Er2NiSiGe (C2/m)

The starting structure is that of Y2RhSi2 (C2/m), with Y replaced by Er, Rh replaced by Ni, and the Si on one of its sites replaced by Ge.

VASP relaxed the atoms and the lattice in PBE, with PBE PAW potentials (Si, Ni_pv, Ge_d, Er_3), a 520 eV cutoff, Gaussian smearing of 0.1 eV and 7×7×3 k-points along the computed cell's own vectors. The spins are collinear and spin–orbit coupling is left out, so no moment has an orbital part. An atom's moment is the part within a sphere round it, so the atoms' moments needn't add up to the cell's.

Computing times, on virtual CPUs of a shared server
Method | k-points | Work | Runs | Total CPU time
PBE (VASP) | 7×7×3 | 1 cell of 10 atoms, relaxed | 6 | 15 h
A total includes any relaxation, mostly from another method's geometry, and further runs for band edges, spin states, other properties or references, whose cells and meshes can differ.

The 4f electrons of Er are frozen in the core, as in Er³⁺, so no computed moment includes theirs. By Hund's rules the free ion has 9 μB, from spin and orbit together, and a crystal's field can lower that. The PBE formation energy is against the pure elements, each relaxed by the same method, and has no fitted corrections. In a test on known compounds, such values lay typically 0.05 eV per atom from measured enthalpies, and over 0.18 in one case of ten. It doesn't show whether the crystal is stable against other compounds.

The crystal is monoclinic, C2/m (No. 12), with a = 10.214 Å, b = 4.185 Å, c = 9.988 Å, β = 117.6°. These and the sites are of the conventional cell, and the computed one has 10 atoms.

Element | Site | Position | Spin moment in PBE, without the 4f electrons of Er (μB)
Si | 4i | 0.4885, 0, 0.1178 | 0.00
Ni | 4i | 0.2809, 0, 0.6598 | 0.00
Ge | 4i | 0.3465, 0, 0.4376 | 0.00
Er | 4i | 0.0066, 0, 0.3279 | 0.00
Er | 4i | 0.1884, 0, 0.1062 | 0.00

Property | Method and value
Net spin moment of the 10-atom cell, without the 4f electrons of Er | PBE gives 0.02 μB
Formation energy | PBE gives −0.811 eV/atom
Volume | PBE gives 18.91 Å³ per atom

In PBE the state given has no atom with a moment of 0.1 μB or more, and no gap or one of under 0.1 eV. Its spins started with sizes of 1.5 μB on Ni. The crystal was first relaxed from a start with parallel spins, and two other patterns of signs were then tried at that geometry. Both ended with much the same moments as the first. An order that wasn't tried may lie lower. The relaxation kept the symmetry of the atoms and their starting spins. Any distortions of under 0.02 Å were then averaged out.